Relaxed structures: BaMg2AgSi

One point defect at a time was put into BaMg2AgSi: Si-on-Mg antisite; Ag vacancy; Si-on-Ag antisite. The perfect cell has 25 atoms. Its lattice was held, and the atoms relaxed.

A neutral Si-on-Mg antisite in BaMg2AgSi (I4mm), 25-atom cell, relaxed in r2SCAN:
25
Lattice="-2.2906 6.8717 6.0106 -6.8717 -2.2906 6.0106 6.8717 2.2906 6.0106" pbc="T T T"
Mg -2.276 -0.041 2.857
Mg -0.024 2.299 2.89
Ag 0 0 4.624
Ba -2.294 2.276 5.942
Ba 2.309 2.262 6.043
Si -4.63 0.016 7.246
Si -4.532 4.565 7.246
Si 0 0 7.303
Si 0.167 4.579 7.389
Si 4.414 4.583 7.389
Si 2.291 4.581 8.821
Mg -2.315 0.015 8.878
Mg -4.581 2.291 8.859
Mg -0.019 2.265 8.882
Mg -2.266 4.573 8.9
Mg -0.015 6.913 8.868
Ag 2.292 2.399 10.519
Ag 2.29 6.763 10.519
Ag -6.826 2.275 10.689
Ag -2.337 2.306 10.689
Ba 0 0 11.997
Ba 0.004 4.595 11.952
Ba -4.599 4.61 12.053
Mg -2.272 4.607 14.893
Mg 0.025 6.856 14.888

A neutral Si-on-Mg antisite in BaMg2AgSi (I4mm), 25-atom cell, relaxed in PBEsol:
25
Lattice="-2.2732 6.8196 5.9056 -6.8196 -2.2732 5.9056 6.8196 2.2732 5.9056" pbc="T T T"
Mg -2.252 -0.039 2.814
Mg -0.016 2.282 2.842
Ag 0 0 4.55
Ba -2.264 2.263 5.859
Ba 2.289 2.243 5.958
Si -4.59 0.015 7.069
Si -4.502 4.531 7.069
Si 0 0 7.151
Si 0.16 4.545 7.222
Si 4.386 4.548 7.222
Mg -2.303 0.008 8.74
Mg -4.546 2.273 8.709
Mg -0.027 2.253 8.744
Mg -2.258 4.537 8.748
Si 2.273 4.546 8.671
Mg -0.021 6.859 8.72
Ag 2.277 2.418 10.331
Ag 2.269 6.675 10.331
Ag -6.769 2.26 10.509
Ag -2.324 2.287 10.509
Ba 0 0 11.797
Ba -0.009 4.557 11.765
Ba -4.562 4.577 11.864
Mg -2.246 4.567 14.65
Mg 0.029 6.812 14.645

A neutral Ag vacancy in BaMg2AgSi (I4mm), 25-atom cell, relaxed in r2SCAN:
{"group": "I4", "cell": {"a": 10.244, "c": 12.021}, "sites": [["Ag", "8c", 0.1008, 0.6954, 0.9151], ["Ba", "2a", 0, 0, 0.8072], ["Ba", "8c", 0.0937, 0.7103, 0.3008], ["Mg", "4b", 0, 0.5, 0.0644], ["Mg", "8c", 0.1015, 0.2026, 0.5712], ["Mg", "8c", 0.104, 0.2069, 0.0559], ["Si", "2a", 0, 0, 0.1637], ["Si", "8c", 0.0993, 0.6995, 0.6962]]}

A neutral Ag vacancy in BaMg2AgSi (I4mm), 25-atom cell, relaxed in PBEsol:
{"group": "I4", "cell": {"a": 10.166, "c": 11.811}, "sites": [["Ag", "8c", 0.1007, 0.6961, 0.9153], ["Ba", "2a", 0, 0, 0.8057], ["Ba", "8c", 0.0945, 0.7091, 0.2996], ["Mg", "4b", 0, 0.5, 0.0634], ["Mg", "8c", 0.1011, 0.2023, 0.5691], ["Mg", "8c", 0.1031, 0.2055, 0.0557], ["Si", "2a", 0, 0, 0.1715], ["Si", "8c", 0.0995, 0.6997, 0.6983]]}

A neutral Si-on-Ag antisite in BaMg2AgSi (I4mm), 25-atom cell, relaxed in r2SCAN:
{"group": "I4", "cell": {"a": 10.244, "c": 12.021}, "sites": [["Ag", "8c", 0.0962, 0.7045, 0.9138], ["Ba", "2a", 0, 0, 0.7979], ["Ba", "8c", 0.0994, 0.6995, 0.3027], ["Mg", "4b", 0, 0.5, 0.0626], ["Mg", "8c", 0.0994, 0.2003, 0.5587], ["Mg", "8c", 0.0997, 0.1975, 0.0661], ["Si", "2a", 0, 0, 0.2072], ["Si", "2a", 0, 0, 0.4163], ["Si", "8c", 0.1007, 0.7003, 0.6899]]}

A neutral Si-on-Ag antisite in BaMg2AgSi (I4mm), 25-atom cell, relaxed in PBEsol:
{"group": "I4", "cell": {"a": 10.166, "c": 11.811}, "sites": [["Ag", "8c", 0.0967, 0.7038, 0.9139], ["Ba", "2a", 0, 0, 0.7978], ["Ba", "8c", 0.0993, 0.7001, 0.3014], ["Mg", "4b", 0, 0.5, 0.0619], ["Mg", "8c", 0.0998, 0.2005, 0.5583], ["Mg", "8c", 0.0999, 0.1983, 0.0644], ["Si", "2a", 0, 0, 0.2073], ["Si", "2a", 0, 0, 0.4159], ["Si", "8c", 0.1005, 0.7002, 0.6936]]}
